Trigonal AgInAsCl from first principles

This crystal was derived from CuInAsCl (R3m; itself made from CdTe by substitution) by replacing Cu by Ag.

Method
Structure relaxed by PBEsol in the program VASP. Relaxed separately: the machine-learned potential MACE-MPA-0.

Computing times, on virtual CPUs of a shared server
Method | k-points | One run
PBEsol (VASP) | 8×8×8 | 64 s on 1 CPU
MACE-MPA-0 | n/a | under 1 s on 1 CPU
One run is the wall time to compute the 4-atom cell from scratch, at fixed geometry with those k-points, plus any analysis of its bands, orbitals and charges, which differs between methods.

Structure
The crystal is trigonal, R3m (No. 160, hexagonal axes), with a = 4.263 Å, c = 20.836 Å. Its sites are Cl 3a (0, 0, 0.1214); Ag 3a (0, 0, 0.5067); As 3a (0, 0, 0.6259); In 3a (0, 0, 0.9960). In has 3 As at 2.58 and 1 Cl at 2.61 Å; Ag has 1 As at 2.49 and 3 Cl at 2.69 Å.

Properties
Property | Method and value
Band gap (eV) | PBEsol gives 0.17
Formation energy (eV/atom) | PBEsol gives −0.288, MACE-MPA-0 gives −0.379
Volume per atom (Å³) | PBEsol gives 27.33, MACE-MPA-0 gives 28.91
Bulk modulus (GPa) | MACE-MPA-0 gives 36

The PBEsol gap is so narrow that the bands may be crossed or inverted. Local-orbital RPBE in the program GPAW disagrees on the band gap, giving 0.47 eV.

Stability
At 0 K, MACE-MPA-0 finds no imaginary vibration in a supercell of 16 atoms.